Tetragonal WNi2Si2 from first principles

WNi2Si2 was derived from NbNi2Si2 (I4/mmm) by replacing Nb by W.

Method
r2SCAN: meta-GGA DFT (our DFT code), gave the structure
PBEsol: plane-wave DFT (our DFT code), relaxed for itself
RPA@r2SCAN: random-phase approximation (VASP), at the r2SCAN geometry
SevenNet-l3i5: machine-learned potential, relaxed for itself

Computing times, on virtual CPUs of a shared AMD EPYC server
Method | k-points | One run
r2SCAN (our DFT code) | 10×10×10 | 44 s on 1 CPU
r2SCAN (GPAW) | 10×10×10 | not given
PBEsol (our DFT code) | 10×10×10 | 31 s on 1 CPU
SCAN (VASP) | 10×10×10 | not given
TM (VASP) | 10×10×10 | not given
HSE06 (VASP) | 10×10×10 | not given
RPA@r2SCAN (VASP) | n/a | not given
SevenNet-l3i5 | n/a | under 1 s on 1 CPU
PBEsol+DMFT (w2dynamics) | 16×16×16 | not given
One run is the wall time to compute the 5-atom cell from scratch, at fixed geometry with those k-points, plus any analysis of its bands, orbitals and charges, which differs between methods. HSE06 (VASP) takes its exact exchange from every second k-point along each axis. The RPA's time for a cell covers about twenty starts of its program, on the primitive cell and several k-meshes, which count as one run. DMFT's k-points and times are for primitive cells, which can have fewer atoms, and one run covers its bands and all the iterations of its loop.

A machine-learned potential finds that this structure, once disturbed, distorts and gains at least 67 meV per atom. The properties listed below are for a state with no moment on Ni. The RPA's numerical error is about 5 meV per atom in a crystal with a clear gap and 15 in one without, or at times three times that, so it doesn't resolve smaller differences. Its formation energies count from magnetic elements whose own energies can be 0.1 to 0.2 eV per atom off.

Structure
The crystal is tetragonal (I4/mmm). Its primitive cell in fractional coordinates:
a, b, c = 3.451, 3.451, 5.691 Å; α, β, γ = 107.65°, 72.35°, 90°
Si 0.3875 0.6125 0.2249
Si 0.6125 0.3875 0.7751
Ni 0.75 0.75 0.5
Ni 0.25 0.25 0.5
W 0 0 0

Stability
At 0 K, PBEsol finds it unstable against strain.

Properties
Property | Method and value
Formation energy (eV/atom) | r2SCAN gives −0.205, PBEsol gives −0.286, RPA@r2SCAN gives −0.110, SevenNet-l3i5 gives −0.156
Volume per atom (Å³) | r2SCAN gives 12.25, PBEsol gives 12.20, SevenNet-l3i5 gives 12.61
Highest TO phonon at Γ (cm⁻¹) | PBEsol gives 582, SevenNet-l3i5 gives 626

It has no band gap in r2SCAN. It has none in HSE06 either. Dynamical mean-field theory (PBEsol+DMFT in w2dynamics; U = 8.5 eV and J = 0.93 eV on Ni d) describes the paramagnet at 600 K. Such results depend on U and J. The paramagnet is a Fermi liquid. It has a mass enhancement of 1.1 and no large unscreened d moment.